Relaxed structures: W

A uniaxial stress strained pure W along [110]. Positive strain is tensile. The atoms and the rest of the lattice relaxed, so that the only stress is the imposed one.

W (Im-3m), relaxed in TM (VASP):
{"group": "Im-3m", "cell": {"a": 3.167}, "sites": [["W", "2a", 0, 0, 0]]}

W (Im-3m), -0.5% uniaxial strain along [110], relaxed in r2SCAN (VASP):
{"group": "Fmmm", "cell": {"a": 3.176, "b": 4.464, "c": 4.494}, "sites": [["W", "4a", 0, 0, 0]]}

W (Im-3m), -0.5% uniaxial strain along [110], relaxed in LDA (VASP):
{"group": "Fmmm", "cell": {"a": 3.139, "b": 4.412, "c": 4.442}, "sites": [["W", "4a", 0, 0, 0]]}

W (Im-3m), -1% uniaxial strain along [110], relaxed in r2SCAN (VASP):
{"group": "Fmmm", "cell": {"a": 3.181, "b": 4.442, "c": 4.5}, "sites": [["W", "4a", 0, 0, 0]]}

W (Im-3m), -1% uniaxial strain along [110], relaxed in PBEsol (GPAW):
{"group": "Fmmm", "cell": {"a": 3.164, "b": 4.418, "c": 4.475}, "sites": [["W", "4a", 0, 0, 0]]}

W (Im-3m), -1% uniaxial strain along [110], relaxed in LDA (VASP):
{"group": "Fmmm", "cell": {"a": 3.144, "b": 4.389, "c": 4.449}, "sites": [["W", "4a", 0, 0, 0]]}

W (Im-3m), -1% uniaxial strain along [110], relaxed in TM (VASP):
{"group": "Fmmm", "cell": {"a": 3.175, "b": 4.434, "c": 4.491}, "sites": [["W", "4a", 0, 0, 0]]}

W (Im-3m), -1.5% uniaxial strain along [110], relaxed in r2SCAN (VASP):
{"group": "Fmmm", "cell": {"a": 3.185, "b": 4.42, "c": 4.507}, "sites": [["W", "4a", 0, 0, 0]]}

W (Im-3m), -1.5% uniaxial strain along [110], relaxed in PBEsol (GPAW):
{"group": "Fmmm", "cell": {"a": 3.169, "b": 4.395, "c": 4.482}, "sites": [["W", "4a", 0, 0, 0]]}

W (Im-3m), -1.5% uniaxial strain along [110], relaxed in LDA (VASP):
{"group": "Fmmm", "cell": {"a": 3.149, "b": 4.367, "c": 4.457}, "sites": [["W", "4a", 0, 0, 0]]}

W (Im-3m), -1.5% uniaxial strain along [110], relaxed in TM (VASP):
{"group": "Fmmm", "cell": {"a": 3.18, "b": 4.411, "c": 4.497}, "sites": [["W", "4a", 0, 0, 0]]}

W (Im-3m), -1.5% uniaxial strain along [110], other dimensions held, relaxed in r2SCAN (VASP):
{"group": "Fmmm", "cell": {"a": 3.173, "b": 4.42, "c": 4.487}, "sites": [["W", "4a", 0, 0, 0]]}

W (Im-3m), -1.5% uniaxial strain along [110], other dimensions held, relaxed in PBEsol (GPAW):
{"group": "Fmmm", "cell": {"a": 3.155, "b": 4.395, "c": 4.462}, "sites": [["W", "4a", 0, 0, 0]]}

W (Im-3m), -1.5% uniaxial strain along [110], other dimensions held, relaxed in LDA (VASP):
{"group": "Fmmm", "cell": {"a": 3.135, "b": 4.367, "c": 4.434}, "sites": [["W", "4a", 0, 0, 0]]}

W (Im-3m), -1.5% uniaxial strain along [110], other dimensions held, relaxed in TM (VASP):
{"group": "Fmmm", "cell": {"a": 3.167, "b": 4.411, "c": 4.478}, "sites": [["W", "4a", 0, 0, 0]]}
